Tetragonal Gd2Au7AlP3 from first principles

The starting structure is that of Eu2Pt7AlP3 (I-4m2), with Eu replaced by Gd, and Pt replaced by Au.

Method
VASP relaxed the atoms and the lattice in PBE+U, with PBE PAW potentials (Al, P, Gd, Au), a 520 eV cutoff, Gaussian smearing of 0.1 eV, U = 6 eV on Gd f and 7×7×1 k-points along the computed cell's own vectors. The spins are collinear and spin–orbit coupling is left out, so no moment has an orbital part. An atom's moment is the part within a sphere round it, so the atoms' moments needn't add up to the cell's. In a test, a search of spin orders like the one below ended with antiparallel spins for three in four known antiferromagnets, and with parallel ones for seven in eight ferromagnets.

Computing times, on virtual CPUs of a shared Intel Xeon server
Method | k-points | Work | Runs | Total CPU time
PBE+U (VASP) | 7×7×1 | 1 cell of 26 atoms, relaxed | 12 | 45 h
A total includes any relaxation, mostly from another method's geometry, and further runs for band edges, spin states, other properties or references, whose cells and meshes can differ.

A machine-learned potential finds that the relaxed structure, once disturbed, distorts and gains about 29 meV per atom or more. The PBE+U formation energy is against the pure elements, each relaxed by the same method, and has no fitted corrections. In a test on known compounds, such values lay typically 0.05 eV per atom from measured enthalpies, and over 0.18 in one case of ten. It doesn't show whether the crystal is stable against other compounds.

Results
Net spin moment of the 26-atom cell: PBE+U gives 0.00 μB
Formation energy: PBE+U gives −0.439 eV/atom
Volume: PBE+U gives 19.47 Å³ per atom

In PBE+U the state given has antiparallel spins that cancel, and no gap or one of under 0.1 eV. Its spins started with sizes of 7 μB on Gd. The cell was doubled to hold this order. The crystal was first relaxed from a start with parallel spins, and two other patterns of signs were then tried at that geometry. The lower lay 3 meV per atom of Gd below the first state, so it was relaxed in its turn and is the one given. The first had parallel spins, with a net moment of 28.70 μB for this cell. So small a difference leaves the true order open. The relaxation kept the symmetry of the atoms and their starting spins. Any distortions of under 0.02 Å were then averaged out.

Structure
The crystal is tetragonal (I-4m2). Its 26-atom cell in POSCAR format:
Gd2Au7AlP3
1.0
0 -4.0641 0
-4.0641 0 0
0 0 -30.6497
Al P Gd Au
2 6 4 14
Direct
0.5 0.5 0
0 0 0.5
0 0 0.1291
0.5 0.5 0.3709
0 0.5 0.25
0.5 0.5 0.6291
0 0 0.8709
0.5 0 0.75
0 0 0.3422
0.5 0.5 0.1578
0.5 0.5 0.8422
0 0 0.6578
0.5 0 0.064
0 0.5 0.0729
0 0.5 0.4271
0.5 0 0.436
0 0 0.2092
0.5 0.5 0.2908
0 0 0
0 0.5 0.564
0.5 0 0.5729
0.5 0 0.9271
0 0.5 0.936
0.5 0.5 0.7092
0 0 0.7908
0.5 0.5 0.5

Spin moments in μB, in the same order of atoms:
PBE+U: 0.00 0.00 −0.04 −0.04 −0.01 0.04 0.04 0.01 6.92 6.92 −6.92 −6.92 0.00 0.00 0.00 0.00 0.00 0.00 0.00 0.00 0.00 0.00 0.00 0.00 0.00 0.00